Crystal record: Mn2TiS4 (Cm)

The starting structure is a calculated one, made by putting other elements into a structure from the Materials Project or the Crystallography Open Database and relaxing it with the learned potential PET-OMat.

PBEsol: plane-wave DFT, gave the structure
HSE06: hybrid DFT, at the PBEsol geometry
PET-OMat-S: machine-learned potential, relaxed for itself
r2SCAN: meta-GGA DFT, relaxed for itself

Computing times, on virtual CPUs of a shared AMD EPYC server
Method | k-points | One run
PBEsol | 12×7×12 | 90 s on 6 CPUs
r2SCAN | 12×7×12 | 2.1 min on 4 CPUs
HSE12 | 7×4×7 | 3.1 min on 4 CPUs
HSE06 | 11×7×11 | 2.9 min on 16 CPUs
PET-OMat-S | n/a | under 1 s on 1 CPU
PBEsol+DMFT (w2dynamics) | 12×6×12 | not given
One run is the wall time to compute the 7-atom cell from scratch, at fixed geometry with those k-points, plus any analysis of its bands, orbitals and charges, which differs between methods. DMFT's k-points and times are for primitive cells, which can have fewer atoms, and one run covers its bands and all the iterations of its loop.

The formation energy's elemental references include antiferromagnetic fcc Mn and the S8 molecule. HSE06 tends to make a metal's bands too wide and its moments too large, so a GGA is often nearer to measurement. The density of states is a broadened average over interpolated bands, and can be 20% or more from the value at the Fermi level itself. The spins were started parallel, and another order may lie lower.

The crystal is monoclinic (Cm). Its primitive cell in fractional coordinates:
a, b, c = 3.199, 5.717, 6.167 Å; α, β, γ = 114.44°, 105.03°, 90°
S 0.8467 0.1252 0.6934
S 0.6392 0.2507 0.2785
S 0.3778 0.6862 0.7556
S 0.1082 0.7362 0.2165
Ti 0.4831 0.3911 0.9662
Mn 0.0073 0.0156 0.0146
Mn 0.738 0.6994 0.476

Property | PBEsol | HSE06 | PET-OMat-S | r2SCAN
Formation energy (eV/atom) | −0.978 | n/a | −0.909 | n/a
Spin moment per atom (μB) | 0.35 | 0.85 | n/a | 1.42
Volume per atom (Å³) | 14.06 | n/a | 15.70 | n/a
Bulk modulus (GPa) | 97 | n/a | 44 | n/a
Density of states at E_F (states/eV per atom) | 0.68 | 0.11 | n/a | 0.27
Shear modulus (GPa) | 79 | n/a | 47 | n/a

It has no band gap in PBEsol, and the states at the Fermi level are mainly Mn d. It has none in HSE06 either. Dynamical mean-field theory (PBEsol+DMFT in w2dynamics; U = 6 eV and J = 0.76 eV on Mn d; U = 3.7 eV and J = 0.57 eV on Ti d; a static U of 3 eV on S p) describes the paramagnet at 600 K. Such results depend on U and J, and some true Mott insulators stay metals. The paramagnet is a bad metal, in which d electrons of Mn scatter too strongly to form quasiparticles, so it has no mass enhancement. It has unscreened d moments of up to 2.3 μB.

At 0 K, PBEsol finds no imaginary vibration at the zone centre.